Relaxed structures: Ti2Nb3Ge3

In Ti2Nb3Ge3, one Ti atom in 8 was replaced by Zr or Mo. All runs used one cell of 32 atoms, in which the atoms and the lattice relaxed.

Ti2Nb3Ge3 (P63/mcm), relaxed in r2SCAN:
{"group": "P6_3/mcm", "cell": {"a": 7.621, "c": 5.175}, "sites": [["Ge", "6g", 0, 0.3985, 0.75], ["Nb", "6g", 0, 0.2412, 0.25], ["Ti", "4d", "1/3", "2/3", 0]]}

Ti2Nb3Ge3 (P63/mcm), relaxed in HSE06:
{"group": "P6_3/mcm", "cell": {"a": 7.606, "c": 5.142}, "sites": [["Ge", "6g", 0, 0.397, 0.75], ["Nb", "6g", 0, 0.2447, 0.25], ["Ti", "4d", "1/3", "2/3", 0]]}

Zr substituting for Ti in Ti2Nb3Ge3 (P63/mcm), 1 in 8, relaxed in r2SCAN:
{"group": "P312", "cell": {"a": 7.649, "c": 10.418}, "sites": [["Ge", "6l", 0.398, 0.0054, 0.8698], ["Ge", "6l", 0.3985, 0.0005, 0.3751], ["Nb", "6l", 0.0016, 0.2449, 0.1235], ["Nb", "6l", 0.2406, 0.0001, 0.6224], ["Ti", "1d", "1/3", "2/3", 0.5], ["Ti", "1e", "2/3", "1/3", 0], ["Ti", "1f", "2/3", "1/3", 0.5], ["Ti", "2h", "1/3", "2/3", 0.2543], ["Ti", "2i", "2/3", "1/3", 0.2515], ["Zr", "1c", "1/3", "2/3", 0]]}

Zr substituting for Ti in Ti2Nb3Ge3 (P63/mcm), 1 in 8, relaxed in PBEsol:
{"group": "P312", "cell": {"a": 7.595, "c": 10.33}, "sites": [["Ge", "6l", 0.3985, 0.0004, 0.3754], ["Ge", "6l", 0.3988, 0.0056, 0.8701], ["Nb", "6l", 0.0018, 0.2434, 0.1242], ["Nb", "6l", 0.2402, 0.0002, 0.6232], ["Ti", "1d", "1/3", "2/3", 0.5], ["Ti", "1e", "2/3", "1/3", 0], ["Ti", "1f", "2/3", "1/3", 0.5], ["Ti", "2h", "1/3", "2/3", 0.254], ["Ti", "2i", "2/3", "1/3", 0.2517], ["Zr", "1c", "1/3", "2/3", 0]]}

Zr substituting for Ti in Ti2Nb3Ge3 (P63/mcm), 1 in 8, relaxed in HSE06:
{"group": "P312", "cell": {"a": 7.631, "c": 10.348}, "sites": [["Ge", "6l", 0.3968, 0.0008, 0.3749], ["Ge", "6l", 0.3974, 0.0051, 0.8701], ["Nb", "6l", 0.0001, 0.2454, 0.6226], ["Nb", "6l", 0.0014, 0.2458, 0.1241], ["Ti", "1d", "1/3", "2/3", 0.5], ["Ti", "1e", "2/3", "1/3", 0], ["Ti", "1f", "2/3", "1/3", 0.5], ["Ti", "2h", "1/3", "2/3", 0.2548], ["Ti", "2i", "2/3", "1/3", 0.2512], ["Zr", "1c", "1/3", "2/3", 0]]}

Mo substituting for Ti in Ti2Nb3Ge3 (P63/mcm), 1 in 8, relaxed in PBEsol:
{"group": "P312", "cell": {"a": 7.559, "c": 10.284}, "sites": [["Ge", "6l", 0.0003, 0.3984, 0.3743], ["Ge", "6l", 0.3993, 0.0007, 0.8756], ["Mo", "1c", "1/3", "2/3", 0], ["Nb", "6l", 0.0002, 0.2426, 0.6243], ["Nb", "6l", 0.2402, 0.0008, 0.1249], ["Ti", "1d", "1/3", "2/3", 0.5], ["Ti", "1e", "2/3", "1/3", 0], ["Ti", "1f", "2/3", "1/3", 0.5], ["Ti", "2h", "1/3", "2/3", 0.2488], ["Ti", "2i", "2/3", "1/3", 0.2498]]}

Mo substituting for Ti in Ti2Nb3Ge3 (P63/mcm), 1 in 8, relaxed in r2SCAN (second run):
{"group": "P312", "cell": {"a": 7.618, "c": 10.361}, "sites": [["Ge", "6l", 0.0002, 0.3947, 0.3754], ["Ge", "6l", 0.4032, 0.0002, 0.8763], ["Mo", "1c", "1/3", "2/3", 0], ["Nb", "6l", 0.0002, 0.2508, 0.6268], ["Nb", "6l", 0.2283, 0.0007, 0.1265], ["Ti", "1d", "1/3", "2/3", 0.5], ["Ti", "1e", "2/3", "1/3", 0], ["Ti", "1f", "2/3", "1/3", 0.5], ["Ti", "2h", "1/3", "2/3", 0.2499], ["Ti", "2i", "2/3", "1/3", 0.2508]]}

Mo substituting for Ti in Ti2Nb3Ge3 (P63/mcm), 1 in 8, relaxed in HSE06:
{"group": "P312", "cell": {"a": 7.6, "c": 10.311}, "sites": [["Ge", "6l", 0, 0.3936, 0.3766], ["Ge", "6l", 0.4048, 0.0001, 0.8763], ["Mo", "1c", "1/3", "2/3", 0], ["Nb", "6l", 0.0002, 0.2531, 0.6284], ["Nb", "6l", 0.223, 0.0002, 0.1271], ["Ti", "1d", "1/3", "2/3", 0.5], ["Ti", "1e", "2/3", "1/3", 0], ["Ti", "1f", "2/3", "1/3", 0.5], ["Ti", "2h", "1/3", "2/3", 0.2506], ["Ti", "2i", "2/3", "1/3", 0.2512]]}
